Y4HfNi5 (P4/mmm)

Y4HfNi5 was built from Y4HfRh5 (P4/mmm) by replacing Rh by Ni.

The geometry is from r2SCAN (VASP, 450 eV cutoff) under symmetry constraints. Values from PBEsol (VASP) and the machine-learned potential MACE-MPA-0 follow a separate relaxation.

Computing times, on virtual CPUs of a shared Intel Xeon server
Method | k-points | One run
r2SCAN (VASP) | 9×9×2 | not given
r2SCAN (GPAW) | 9×9×2 | 3.6 min on 8 CPUs
PBEsol (VASP) | 9×9×2 | not given
TASK (VASP) | 9×9×2 | not given
MACE-MPA-0 | n/a | under 1 s on 1 CPU
One run is the wall time to compute the 10-atom cell from scratch, at fixed geometry with those k-points, plus any analysis of its bands, orbitals and charges, which differs between methods.

The properties listed below are for a state with no moment on Ni. The density of states is a broadened average over interpolated bands, and can be 20% or more from the value at the Fermi level itself.

data_Y4HfNi5
_symmetry_space_group_name_H-M 'P4/mmm'
_symmetry_Int_Tables_number 123
_cell_length_a 3.307
_cell_length_b 3.307
_cell_length_c 16.818
_cell_angle_alpha 90
_cell_angle_beta 90
_cell_angle_gamma 90
loop_
_atom_site_label
_atom_site_fract_x
_atom_site_fract_y
_atom_site_fract_z
Y1 0 0 0.1967
Y2 0 0 0.3985
Ni1 0.5 0.5 0.5
Ni2 0.5 0.5 0.0799
Ni3 0.5 0.5 0.2973
Hf1 0 0 0

Method | Formation energy (eV/atom) | Volume per atom (Å³) | Bulk modulus (GPa) | Density of states at E_F (states/eV per atom)
r2SCAN | −0.366 | 18.40 | n/a | 0.72
PBEsol | −0.384 | 17.87 | n/a | 0.74
MACE-MPA-0 | −0.380 | 18.98 | 84 | n/a

It has no band gap in r2SCAN.

At 0 K, MACE-MPA-0 finds it unstable, with imaginary vibration in a supercell of 40 atoms (down to 42i cm⁻¹).